Relaxed structures: V2PdAuS4

A uniaxial stress strained V2PdAuS4 along [0001]. Positive strain is tensile. The atoms and the rest of the lattice relaxed, so that the only stress is the imposed one.

V2PdAuS4 (P312), -0.5% uniaxial strain along [0001], relaxed in r2SCAN (VASP):
{"group": "P312", "cell": {"a": 5.495, "c": 14.977}, "sites": [["Au", "1c", "1/3", "2/3", 0], ["Au", "1d", "1/3", "2/3", 0.5], ["Au", "1f", "2/3", "1/3", 0.5], ["Pd", "1a", 0, 0, 0], ["Pd", "1b", 0, 0, 0.5], ["Pd", "1e", "2/3", "1/3", 0], ["S", "2g", 0, 0, 0.1524], ["S", "2g", 0, 0, 0.3469], ["S", "2h", "1/3", "2/3", 0.1549], ["S", "2h", "1/3", "2/3", 0.3447], ["S", "2i", "2/3", "1/3", 0.1527], ["S", "2i", "2/3", "1/3", 0.3448], ["V", "6l", 0.3316, 0.001, 0.2495]]}

V2PdAuS4 (P312), -0.5% uniaxial strain along [0001], relaxed in PBEsol (GPAW):
{"group": "P312", "cell": {"a": 5.385, "c": 15.031}, "sites": [["Au", "1c", "1/3", "2/3", 0], ["Au", "1d", "1/3", "2/3", 0.5], ["Au", "1f", "2/3", "1/3", 0.5], ["Pd", "1a", 0, 0, 0], ["Pd", "1b", 0, 0, 0.5], ["Pd", "1e", "2/3", "1/3", 0], ["S", "2g", 0, 0, 0.1511], ["S", "2g", 0, 0, 0.3479], ["S", "2h", "1/3", "2/3", 0.1546], ["S", "2h", "1/3", "2/3", 0.3446], ["S", "2i", "2/3", "1/3", 0.1514], ["S", "2i", "2/3", "1/3", 0.3448], ["V", "6l", 0.3314, 0.0016, 0.2493]]}

V2PdAuS4 (P312), +0.5% uniaxial strain along [0001], relaxed in r2SCAN (VASP):
{"group": "P312", "cell": {"a": 5.477, "c": 15.128}, "sites": [["Au", "1c", "1/3", "2/3", 0], ["Au", "1d", "1/3", "2/3", 0.5], ["Au", "1f", "2/3", "1/3", 0.5], ["Pd", "1a", 0, 0, 0], ["Pd", "1b", 0, 0, 0.5], ["Pd", "1e", "2/3", "1/3", 0], ["S", "2g", 0, 0, 0.1523], ["S", "2g", 0, 0, 0.3469], ["S", "2h", "1/3", "2/3", 0.1548], ["S", "2h", "1/3", "2/3", 0.3446], ["S", "2i", "2/3", "1/3", 0.1526], ["S", "2i", "2/3", "1/3", 0.3447], ["V", "6l", 0.3316, 0.001, 0.2494]]}

V2PdAuS4 (P312), +0.5% uniaxial strain along [0001], relaxed in PBEsol (GPAW):
{"group": "P312", "cell": {"a": 5.367, "c": 15.182}, "sites": [["Au", "1c", "1/3", "2/3", 0], ["Au", "1d", "1/3", "2/3", 0.5], ["Au", "1f", "2/3", "1/3", 0.5], ["Pd", "1a", 0, 0, 0], ["Pd", "1b", 0, 0, 0.5], ["Pd", "1e", "2/3", "1/3", 0], ["S", "2g", 0, 0, 0.151], ["S", "2g", 0, 0, 0.3479], ["S", "2h", "1/3", "2/3", 0.1545], ["S", "2h", "1/3", "2/3", 0.3446], ["S", "2i", "2/3", "1/3", 0.1512], ["S", "2i", "2/3", "1/3", 0.3447], ["V", "6l", 0.3314, 0.0015, 0.2492]]}

V2PdAuS4 (P312), +1% uniaxial strain along [0001], relaxed in r2SCAN (VASP):
{"group": "P312", "cell": {"a": 5.468, "c": 15.203}, "sites": [["Au", "1c", "1/3", "2/3", 0], ["Au", "1d", "1/3", "2/3", 0.5], ["Au", "1f", "2/3", "1/3", 0.5], ["Pd", "1a", 0, 0, 0], ["Pd", "1b", 0, 0, 0.5], ["Pd", "1e", "2/3", "1/3", 0], ["S", "2g", 0, 0, 0.1523], ["S", "2g", 0, 0, 0.3469], ["S", "2h", "1/3", "2/3", 0.1548], ["S", "2h", "1/3", "2/3", 0.3446], ["S", "2i", "2/3", "1/3", 0.1526], ["S", "2i", "2/3", "1/3", 0.3447], ["V", "6l", 0.3317, 0.001, 0.2494]]}

V2PdAuS4 (P312), +1% uniaxial strain along [0001], relaxed in PBEsol (GPAW):
{"group": "P312", "cell": {"a": 5.359, "c": 15.257}, "sites": [["Au", "1c", "1/3", "2/3", 0], ["Au", "1d", "1/3", "2/3", 0.5], ["Au", "1f", "2/3", "1/3", 0.5], ["Pd", "1a", 0, 0, 0], ["Pd", "1b", 0, 0, 0.5], ["Pd", "1e", "2/3", "1/3", 0], ["S", "2g", 0, 0, 0.1509], ["S", "2g", 0, 0, 0.3479], ["S", "2h", "1/3", "2/3", 0.1545], ["S", "2h", "1/3", "2/3", 0.3445], ["S", "2i", "2/3", "1/3", 0.1512], ["S", "2i", "2/3", "1/3", 0.3447], ["V", "6l", 0.3315, 0.0015, 0.2491]]}

V2PdAuS4 (P312), +1% uniaxial strain along [0001], other dimensions held, relaxed in r2SCAN (VASP):
{"group": "P312", "cell": {"a": 5.486, "c": 15.203}, "sites": [["Au", "1c", "1/3", "2/3", 0], ["Au", "1d", "1/3", "2/3", 0.5], ["Au", "1f", "2/3", "1/3", 0.5], ["Pd", "1a", 0, 0, 0], ["Pd", "1b", 0, 0, 0.5], ["Pd", "1e", "2/3", "1/3", 0], ["S", "2g", 0, 0, 0.1524], ["S", "2g", 0, 0, 0.3468], ["S", "2h", "1/3", "2/3", 0.1549], ["S", "2h", "1/3", "2/3", 0.3445], ["S", "2i", "2/3", "1/3", 0.1527], ["S", "2i", "2/3", "1/3", 0.3446], ["V", "6l", 0.3316, 0.001, 0.2494]]}

V2PdAuS4 (P312), +1% uniaxial strain along [0001], other dimensions held, relaxed in PBEsol (GPAW):
{"group": "P312", "cell": {"a": 5.376, "c": 15.257}, "sites": [["Au", "1c", "1/3", "2/3", 0], ["Au", "1d", "1/3", "2/3", 0.5], ["Au", "1f", "2/3", "1/3", 0.5], ["Pd", "1a", 0, 0, 0], ["Pd", "1b", 0, 0, 0.5], ["Pd", "1e", "2/3", "1/3", 0], ["S", "2g", 0, 0, 0.1511], ["S", "2g", 0, 0, 0.3478], ["S", "2h", "1/3", "2/3", 0.1546], ["S", "2h", "1/3", "2/3", 0.3444], ["S", "2i", "2/3", "1/3", 0.1513], ["S", "2i", "2/3", "1/3", 0.3446], ["V", "6l", 0.3314, 0.0015, 0.2492]]}
